Relaxed structures: SrPbTe2

Films of SrPbTe2 with (11-20) faces were cut to different thicknesses. Each has the bulk's composition, and bare surfaces. Indices refer to the conventional cell of the ordered crystal (R-3m). On the cubic axes of the simpler crystal in which Sr and Pb aren't told apart, (11-20) is of the type {110}. The in-plane lattice was held at the bulk's, and all atoms relaxed.

The (11-20) surface of SrPbTe2 (R-3m), 4.7 Å film, relaxed in PBE (VASP):
8
Lattice="8.1711 -0.0002 0 -2.7109 7.6882 0 0 0 15.3532" pbc="T T F"
Te 1.404 2.065 6.429
Te 4.057 5.623 6.429
Pb 4.086 0 6.872
Sr -1.355 3.844 6.895
Sr 0 0 8.459
Pb 2.73 3.844 8.481
Te 5.412 1.779 8.925
Te 0.048 5.909 8.925

The (11-20) surface of SrPbTe2 (R-3m), 7.1 Å film, relaxed in PBE (VASP):
12
Lattice="8.1711 -0.0002 0 -2.7109 7.6882 0 0 0 17.7063" pbc="T T F"
Te 1.373 1.944 6.507
Te 4.087 5.744 6.507
Sr -1.355 3.844 6.594
Pb 4.086 0 6.718
Sr 0 0 8.853
Te 5.371 1.899 8.853
Pb 2.73 3.844 8.853
Te 0.089 5.789 8.853
Pb 4.086 0 10.988
Sr -1.355 3.844 11.112
Te 1.373 1.944 11.199
Te 4.087 5.744 11.199

The (11-20) surface of SrPbTe2 (R-3m), 9.4 Å film, relaxed in PBE (VASP):
16
Lattice="8.1711 -0.0002 0 -2.7109 7.6882 0 0 0 20.0595" pbc="T T F"
Te 1.373 1.957 6.385
Te 4.088 5.731 6.385
Sr -1.355 3.844 6.66
Pb 4.086 0 6.851
Pb 2.73 3.844 8.425
Sr 0 0 8.636
Te 5.421 1.908 8.842
Te 0.039 5.781 8.842
Te 1.395 1.936 11.218
Te 4.066 5.752 11.218
Sr -1.355 3.844 11.423
Pb 4.086 0 11.635
Pb 2.73 3.844 13.208
Sr 0 0 13.399
Te 5.443 1.887 13.675
Te 0.017 5.801 13.675
